Ca2Pd2In3 (C2/m)

The starting structure is a calculated one from the Alexandria database (agm005555730).

We optimised the atoms and lattice with plane-wave r2SCAN in our DFT code, keeping the symmetry. For comparison we relaxed it with PBEsol (our DFT code) and the machine-learned potential PET-OMat-S.

Computing times, on virtual CPUs of a shared AMD EPYC server
Method | k-points | One run
r2SCAN (our DFT code) | 10×10×6 | 1.9 min on 2 CPUs
r2SCAN (VASP) | 10×10×6 | not given
PBEsol (our DFT code) | 10×10×6 | 96 s on 1 CPU
MGGAC (VASP) | 10×10×6 | not given
r2SCAN+D3(BJ)-ATM (our DFT code) | 10×10×6 | 1.6 min on 1 CPU
HSE06 (our DFT code) | 10×10×6 | 2.2 min on 12 CPUs
PET-OMat-S | n/a | under 1 s on 1 CPU
One run is the wall time to compute the 7-atom cell from scratch, at fixed geometry with those k-points, plus any analysis of its bands, orbitals and charges, which differs between methods.

The density of states is a broadened average over interpolated bands, and can be 20% or more from the value at the Fermi level itself.

{"space_group": "C2/m (No. 12)", "abc_angstrom": [10.444, 4.465, 7.538], "angles": [90, 114.05, 90], "sites": [["Ca", "4i", 0.355, 0, 0.2189], ["Pd", "4i", 0.6312, 0, 0.2014], ["In", "2a", 0, 0, 0], ["In", "4i", 0.1344, 0, 0.4485]]}

Formation energy (eV/atom): r2SCAN gives −0.705, PBEsol gives −0.649, PET-OMat-S gives −0.633
Volume per atom (Å³): r2SCAN gives 22.93, PBEsol gives 22.32, PET-OMat-S gives 23.57
Bulk modulus (GPa): PBEsol gives 67, PET-OMat-S gives 57
Density of states at E_F (states/eV per atom): r2SCAN gives 0.40, PBEsol gives 0.43
Shear modulus (GPa): PBEsol gives 31, PET-OMat-S gives 25
Debye temperature from elasticity (K): PBEsol gives 253, PET-OMat-S gives 228
Highest phonon at Γ (cm⁻¹): PBEsol gives 187, PET-OMat-S gives 185

It has no band gap in r2SCAN. It has none in HSE06 either.

At 0 K, PBEsol finds no imaginary vibration at the zone centre.